Relaxed structures: Mg2Sn3ZnO6

One point defect at a time was put into Mg2Sn3ZnO6: Mg vacancy (site 1 of 2); Mg vacancy (site 2 of 2). The perfect cell has 24 atoms. Its lattice was held, and the atoms relaxed.

Mg2Sn3ZnO6 (Pm), relaxed in r2SCAN+D3(BJ) (VASP):
{"group": "Pm", "cell": {"a": 4.891, "b": 3.445, "c": 10.954, "beta": 90.11}, "sites": [["Mg", "1b", 0.1061, 0.5, 0.0182], ["Mg", "1b", 0.4314, 0.5, 0.6867], ["O", "1a", 0.2492, 0, 0.6441], ["O", "1a", 0.6745, 0, 0.3357], ["O", "1a", 0.9238, 0, 0.9881], ["O", "1b", 0.1926, 0.5, 0.8375], ["O", "1b", 0.6251, 0.5, 0.5262], ["O", "1b", 0.8781, 0.5, 0.1758], ["Sn", "1a", 0.6359, 0, 0.1343], ["Sn", "1a", 0.9474, 0, 0.786], ["Sn", "1b", 0.9167, 0.5, 0.386], ["Zn", "1a", 0.4192, 0, 0.4814]]}

Mg2Sn3ZnO6 (Pm), relaxed in optPBE-vdW (VASP):
{"group": "Pm", "cell": {"a": 5.034, "b": 3.594, "c": 11.127, "beta": 91.19}, "sites": [["Mg", "1b", 0.0792, 0.5, 0.9866], ["Mg", "1b", 0.4138, 0.5, 0.3158], ["O", "1a", 0.2583, 0, 0.356], ["O", "1a", 0.6906, 0, 0.661], ["O", "1a", 0.9207, 0, 0.0119], ["O", "1b", 0.1795, 0.5, 0.1653], ["O", "1b", 0.637, 0.5, 0.4699], ["O", "1b", 0.8666, 0.5, 0.8266], ["Sn", "1a", 0.6285, 0, 0.8616], ["Sn", "1a", 0.9404, 0, 0.2152], ["Sn", "1b", 0.9295, 0.5, 0.618], ["Zn", "1a", 0.4559, 0, 0.5124]]}

Mg2Sn3ZnO6 (Pm), relaxed in LDA (SIESTA):
{"group": "Pm", "cell": {"a": 4.869, "b": 3.453, "c": 10.836, "beta": 91.32}, "sites": [["Mg", "1b", 0.1007, 0.5, 0.0172], ["Mg", "1b", 0.4174, 0.5, 0.6857], ["O", "1a", 0.2406, 0, 0.638], ["O", "1a", 0.6823, 0, 0.3393], ["O", "1a", 0.9166, 0, 0.9862], ["O", "1b", 0.1836, 0.5, 0.8351], ["O", "1b", 0.6345, 0.5, 0.5313], ["O", "1b", 0.8824, 0.5, 0.177], ["Sn", "1a", 0.6325, 0, 0.1353], ["Sn", "1a", 0.9326, 0, 0.781], ["Sn", "1b", 0.9342, 0.5, 0.3898], ["Zn", "1a", 0.4425, 0, 0.4841]]}

A neutral Mg vacancy (site 1 of 2) in Mg2Sn3ZnO6 (Pm), 24-atom cell, spin-polarized, relaxed in r2SCAN+D3(BJ) (VASP):
23
Lattice="-4.8882 3.4448 -0.16 4.8882 3.4448 0.16 0.379 -3.4448 -10.9478" pbc="T T T"
O -4.049 -0.105 -10.91
O 0.839 0.105 -10.75
O -0.729 1.722 -9.255
O -0.748 -1.722 -9.158
Sn 0.405 -0.063 -8.748
Sn 0.405 3.508 -8.748
Mg -1.891 1.722 -7.596
Mg 3.008 1.722 -7.383
O -0.998 0.023 -7.123
O -0.998 3.422 -7.123
O -2.815 1.722 -5.835
O 2.149 1.722 -5.625
Zn -1.776 0.031 -5.3
Zn -1.776 3.414 -5.3
Sn 0.608 1.722 -4.206
Sn 0.642 5.167 -4.147
O -3.084 3.437 -3.751
O 1.804 3.453 -3.591
O 0.536 1.722 -2.055
O 0.769 5.167 -1.889
Sn -3.165 3.587 -1.534
Sn 1.723 3.303 -1.374
Mg -0.535 5.167 -0.269

A neutral Mg vacancy (site 1 of 2) in Mg2Sn3ZnO6 (Pm), 24-atom cell, spin-polarized, relaxed in rev-vdW-DF2 (VASP) (doubtful):
23
Lattice="-4.9544 3.5305 -0.1791 4.9544 3.5305 0.1791 0.3436 -3.5305 -11.0224" pbc="T T T"
O -4.195 -0.111 -11.025
O 0.759 0.111 -10.846
O -0.799 1.765 -9.33
O -0.798 -1.765 -9.209
Sn 0.354 -0.062 -8.848
Sn 0.354 3.593 -8.848
Mg -1.903 1.765 -7.647
Mg 3.071 1.765 -7.381
O -1.052 0.027 -7.168
O -1.052 3.504 -7.168
O -2.905 1.765 -5.932
O 2.14 1.765 -5.654
Zn -1.907 0.044 -5.368
Zn -1.907 3.487 -5.368
Sn 0.593 5.296 -4.152
Sn 0.621 1.765 -4.142
O -3.166 3.484 -3.821
O 1.788 3.577 -3.642
O 0.762 1.765 -2.011
O 0.74 5.296 -1.907
Sn -3.101 3.595 -1.515
Sn 1.853 3.466 -1.336
Mg -0.546 5.296 -0.299

A neutral Mg vacancy (site 1 of 2) in Mg2Sn3ZnO6 (Pm), 24-atom cell, spin-polarized, relaxed in optPBE-vdW (VASP) (doubtful):
23
Lattice="-5.0288 3.5944 -0.2212 5.0288 3.5944 0.2212 0.2586 -3.5944 -11.1241" pbc="T T T"
O -4.349 -0.12 -11.17
O 0.679 0.12 -10.949
O -0.88 1.797 -9.423
O -0.775 -1.797 -9.246
Sn 0.323 -0.035 -8.924
Sn 0.323 3.63 -8.924
Mg -1.951 1.797 -7.722
Mg 3.13 1.797 -7.398
O -1.137 0.036 -7.241
O -1.137 3.558 -7.241
O -3.036 1.797 -6.046
O 2.111 1.797 -5.701
Zn -2.072 0.052 -5.476
Zn -2.072 3.542 -5.476
Sn 0.587 1.797 -4.151
Sn 0.528 5.392 -4.169
O -3.291 3.534 -3.903
O 1.738 3.655 -3.681
O 0.823 1.797 -2.01
O 0.731 5.392 -1.909
Sn -3.156 3.644 -1.571
Sn 1.872 3.545 -1.349
Mg -0.52 5.392 -0.279

A neutral Mg vacancy (site 1 of 2) in Mg2Sn3ZnO6 (Pm), 24-atom cell, spin-polarized, relaxed in LDA (SIESTA) (doubtful):
23
Lattice="-4.8673 3.4533 -0.1081 4.8673 3.4533 0.1081 0.4896 -3.4533 -10.8251" pbc="T T T"
O -4.01 -0.093 -10.771
O 0.857 0.093 -10.663
O -0.65 1.727 -9.14
O -0.564 -1.727 -8.995
Sn 0.554 -0.022 -8.628
Sn 0.554 3.475 -8.628
Mg -1.753 1.727 -7.484
Mg 3.152 1.727 -7.307
O -0.875 0.034 -6.967
O -0.875 3.42 -6.967
O -2.771 1.727 -5.793
O 2.205 1.727 -5.593
Zn -1.787 0.044 -5.233
Zn -1.787 3.409 -5.233
Sn 0.637 1.727 -4.168
Sn 0.621 5.18 -4.143
O -3.044 3.419 -3.708
O 1.823 3.488 -3.6
O 0.631 1.727 -2.037
O 0.716 5.18 -1.907
Sn -3.096 3.544 -1.446
Sn 1.771 3.363 -1.338
Mg -0.601 5.18 -0.3

A neutral Mg vacancy (site 2 of 2) in Mg2Sn3ZnO6 (Pm), 24-atom cell, relaxed in r2SCAN+D3(BJ) (VASP):
23
Lattice="-4.8882 3.4448 -0.16 4.8882 3.4448 0.16 0.379 -3.4448 -10.9478" pbc="T T T"
O -3.962 -0.057 -10.785
O 0.926 0.057 -10.625
O -0.957 1.722 -9.476
O -0.527 -1.722 -9.144
Sn 0.244 0.247 -8.624
Sn 0.244 3.198 -8.624
Mg 3.127 1.722 -7.367
O -0.843 -0.089 -6.994
O -0.843 3.534 -6.994
O -3.139 1.722 -5.893
O 2.009 1.722 -5.755
Zn -2.074 0.16 -5.536
Zn -2.074 3.285 -5.536
Sn 0.55 1.722 -4.256
Sn 0.405 5.167 -4.169
O 1.69 0.01 -3.636
O 1.69 3.435 -3.636
O 0.793 1.722 -1.764
O 0.813 5.167 -1.83
Sn -2.885 3.446 -1.643
Sn 2.003 3.444 -1.483
Mg -0.405 5.167 -0.286
Mg -0.219 1.722 -0.068

A neutral Mg vacancy (site 2 of 2) in Mg2Sn3ZnO6 (Pm), 24-atom cell, relaxed in rev-vdW-DF2 (VASP):
23
Lattice="-4.9544 3.5305 -0.1791 4.9544 3.5305 0.1791 0.3436 -3.5305 -11.0224" pbc="T T T"
Mg 0.344 -1.765 -10.983
O -3.967 -0.068 -10.811
O 0.988 0.068 -10.632
O -0.936 1.765 -9.525
O -0.505 -1.765 -9.161
Sn 0.233 0.256 -8.626
Sn 0.233 3.274 -8.626
Mg 3.195 1.765 -7.383
O -0.936 -0.08 -7.014
O -0.936 3.611 -7.014
O -3.372 1.765 -5.996
O 1.918 1.765 -5.862
Zn -2.314 0.182 -5.69
Zn -2.314 3.348 -5.69
Sn 0.462 1.765 -4.29
Sn 0.292 5.296 -4.147
O 1.629 0.009 -3.719
O 1.629 3.522 -3.719
Sn -2.848 3.534 -1.756
O 0.876 5.296 -1.838
O 0.871 1.765 -1.746
Sn 2.106 3.527 -1.577
Mg -0.242 5.296 -0.216

A neutral Mg vacancy (site 2 of 2) in Mg2Sn3ZnO6 (Pm), 24-atom cell, relaxed in LDA (SIESTA):
23
Lattice="-4.8673 3.4533 -0.1081 4.8673 3.4533 0.1081 0.4896 -3.4533 -10.8251" pbc="T T T"
O -3.805 -0.056 -10.584
O 1.062 0.056 -10.476
O -0.785 1.727 -9.258
O -0.367 -1.727 -8.963
Sn 0.431 0.234 -8.419
Sn 0.431 3.219 -8.419
Mg 3.304 1.727 -7.258
O -0.66 -0.113 -6.743
O -0.66 3.567 -6.743
O -3.13 1.727 -5.961
O 2.021 1.727 -5.789
Zn -2.106 0.177 -5.507
Zn -2.106 3.277 -5.507
Sn 0.505 1.727 -4.287
Sn 0.345 5.18 -4.273
O 1.674 -0.018 -3.706
O 1.674 3.471 -3.706
O 0.732 5.18 -1.852
O 0.758 1.727 -1.793
Sn -2.885 3.436 -1.635
Sn 1.982 3.471 -1.527
Mg -0.381 5.18 -0.218
Mg -0.181 1.727 -0.031
